ZnCd3Ga2N2O4 (P1)

ZnCd3Ga2N2O4 was built from Zn2GaNO2 (Cmc21) by replacing 75% of the Zn by Cd in an ordered pattern.

Structure relaxed by HSE06 in the program VASP. Relaxed separately: r2SCAN (VASP) and the machine-learned potential SevenNet-l3i5.

Computing times, on virtual CPUs of a shared Intel Xeon server
Method | k-points | One run
HSE06 (VASP) | 3×3×3 | 17 min on 16 CPUs
r2SCAN (VASP) | 6×6×5 | 7.4 min on 16 CPUs
rMS-RPBEl (VASP) | 6×6×5 | 6.5 min on 12 CPUs
SevenNet-l3i5 | n/a | 1.2 s on 1 CPU
One run is the wall time to compute the 12-atom cell from scratch, at fixed geometry with those k-points, plus any analysis of its bands, orbitals and charges, which differs between methods. Semilocal runs correct the energies, forces and stresses of HSE06 (VASP) for a coarse k-mesh, and a single run's time leaves them out.

The HSE06 k-mesh is coarse, which can put its gap about 0.05 eV off.

The crystal is triclinic (P1). Its primitive cell in extended XYZ format, in Å:
12
Lattice="5.0709 -2.961 0.0071 5.0863 2.9875 0.0222 0.016 0.0142 5.4737" pbc="T T T"
N 4.926 -0.819 0.83
N 5.09 0.797 3.577
O 6.59 -1.859 3.248
O 3.599 2.036 0.492
O 3.592 -1.857 3.46
O 6.701 1.8 0.501
Cd 6.675 -1.922 0.044
Cd 3.487 2.002 2.758
Cd 6.743 1.936 2.767
Zn 3.479 -1.915 0.011
Ga 5.047 -0.881 2.731
Ga 5.09 0.908 5.46

Property | HSE06 | r2SCAN | SevenNet-l3i5
Band gap (eV) | 1.63 | 0.73 | n/a
Formation energy (eV/atom) | −0.971 | −1.093 | −0.911
Volume per atom (Å³) | 13.78 | 13.77 | 14.23
Bulk modulus (GPa) | n/a | n/a | 122
Harmonic-mean electron mass (m_e) | n/a | 0.121 | n/a
Harmonic-mean hole mass (m_e) | n/a | 0.93 | n/a

In HSE06 the gap is direct; the valence edge is mainly N p and O p.

At 0 K, SevenNet-l3i5 finds no imaginary vibration at the zone centre. Its HSE06 energy of mixing from Zn2GaNO2 and Cd2GaNO2 in the Cmc21 structure is +9 meV/atom.